Relaxed structures: Na3SbS4

In Na3SbS4, every S atom was replaced by O or Se. Each began in the structure of Na3SbS4, and the atoms and the lattice relaxed within its symmetry.

Na3SbS4 (I-43m), relaxed in PBE+D3(BJ) (CP2K):
{"group": "I-43m", "cell": {"a": 7.085}, "sites": [["Na", "6b", 0, 0, 0.5], ["S", "8c", 0.1939, 0.1939, 0.8061], ["Sb", "2a", 0, 0, 0]]}

Na3SbO4 (I-43m), unstable to distortion according to a learned potential, relaxed in PBE+D3(BJ) (CP2K):
{"group": "I-43m", "cell": {"a": 6.006}, "sites": [["Na", "6b", 0, 0, 0.5], ["O", "8c", 0.1862, 0.1862, 0.8138], ["Sb", "2a", 0, 0, 0]]}

Na3SbSe4 (I-43m), relaxed in PBE+D3(BJ) (CP2K):
{"group": "I-43m", "cell": {"a": 7.404}, "sites": [["Na", "6b", 0, 0, 0.5], ["Sb", "2a", 0, 0, 0], ["Se", "8c", 0.1973, 0.1973, 0.8027]]}

Na3SbSe4 (I-43m), held on the lattice of Na3SbS4, relaxed in r2SCAN (VASP):
{"group": "I-43m", "cell": {"a": 7.17}, "sites": [["Na", "6b", 0, 0, 0.5], ["Sb", "2a", 0, 0, 0], ["Se", "8c", 0.1995, 0.1995, 0.8005]]}

Na3SbSe4 (I-43m), held on the lattice of Na3SbS4, relaxed in PBE+D3(BJ) (CP2K):
{"group": "I-43m", "cell": {"a": 7.085}, "sites": [["Na", "6b", 0, 0, 0.5], ["Sb", "2a", 0, 0, 0], ["Se", "8c", 0.2048, 0.2048, 0.7952]]}
